Relaxed structures: ZrTiSe4

Sheets with different numbers of (100) layers were taken from layered ZrTiSe4, stacked as in the bulk. Indices refer to the conventional cell of the ordered crystal (C2/m). On the hexagonal axes of the simpler crystal in which Ti and Zr aren't told apart, (100) is of the type {0001}. Each sheet stands free in vacuum, and its atoms and in-plane lattice relaxed.

ZrTiSe4 (C2/m), relaxed in rev-vdW-DF2 (CP2K):
{"group": "C2/m", "cell": {"a": 13.797, "b": 3.66, "c": 6.342, "beta": 117.19}, "sites": [["Se", "4i", 0.1265, 0, 0.7812], ["Se", "4i", 0.1298, 0.5, 0.3075], ["Ti", "2d", 0, 0.5, 0.5], ["Zr", "2a", 0, 0, 0]]}

A sheet of ZrTiSe4 (C2/m), 1 layer, relaxed in r2SCAN+D3(BJ) (our DFT code):
6
Lattice="6.37 0 0 0 3.679 0 0 0 16.189" pbc="T T F"
Se 5.23 1.839 6.53
Se 2.2 0 6.578
Zr 0 0 8.094
Ti 3.185 1.839 8.094
Se 4.169 0 9.611
Se 1.14 1.839 9.659

A sheet of ZrTiSe4 (C2/m), 1 layer, relaxed in rVV10 (our DFT code):
6
Lattice="6.4118 0 0 0 3.7038 0 0 0 16.189" pbc="T T F"
Se 2.212 0 6.544
Se 5.265 1.852 6.493
Zr 0 0 8.094
Ti 3.206 1.852 8.094
Se 4.199 0 9.645
Se 1.146 1.852 9.696

A sheet of ZrTiSe4 (C2/m), 1 layer, relaxed in rev-vdW-DF2 (CP2K):
6
Lattice="6.3288 0 0 0 3.6554 0 0 0 16.189" pbc="T T F"
Se 2.182 0 6.543
Se 5.198 1.828 6.493
Zr 0 0 8.094
Ti 3.164 1.828 8.094
Se 4.147 0 9.646
Se 1.131 1.828 9.696

A sheet of ZrTiSe4 (C2/m), 2 layers, relaxed in r2SCAN+D3(BJ) (our DFT code):
12
Lattice="6.3639 0 0 0 3.6756 0 0 0 22.3134" pbc="T T F"
Se 5.221 1.838 6.528
Se 2.209 0 6.587
Zr 6.362 0 8.081
Ti 3.175 1.838 8.12
Se 4.178 0 9.623
Se 1.135 1.838 9.655
Se 2.067 0 12.658
Se 5.388 1.838 12.69
Ti 0.026 0 14.194
Zr 3.203 1.838 14.232
Se 0.992 1.838 15.727
Se 4.344 0 15.785

A sheet of ZrTiSe4 (C2/m), 2 layers, relaxed in rVV10 (our DFT code):
12
Lattice="6.4129 0 0 0 3.7055 0 0 0 22.3134" pbc="T T F"
Se 2.227 0 6.54
Se 5.261 1.853 6.476
Zr 0 0 8.059
Ti 3.2 1.853 8.111
Se 4.216 0 9.644
Se 1.139 1.853 9.674
Se 2.087 0 12.639
Se 5.424 1.853 12.669
Ti 0.027 0 14.203
Zr 3.226 1.853 14.254
Se 4.378 0 15.837
Se 0.999 1.853 15.773

A sheet of ZrTiSe4 (C2/m), 2 layers, relaxed in rev-vdW-DF2 (CP2K):
12
Lattice="6.3311 0 0 0 3.6571 0 0 0 22.3134" pbc="T T F"
Se 2.194 0 6.534
Se 5.194 1.829 6.474
Zr 0.001 0 8.062
Ti 3.161 1.829 8.102
Se 4.16 0 9.639
Se 1.123 1.829 9.672
Se 2.062 0 12.642
Se 5.357 1.829 12.674
Ti 0.024 0 14.211
Zr 3.185 1.829 14.252
Se 4.322 0 15.839
Se 0.991 1.829 15.78
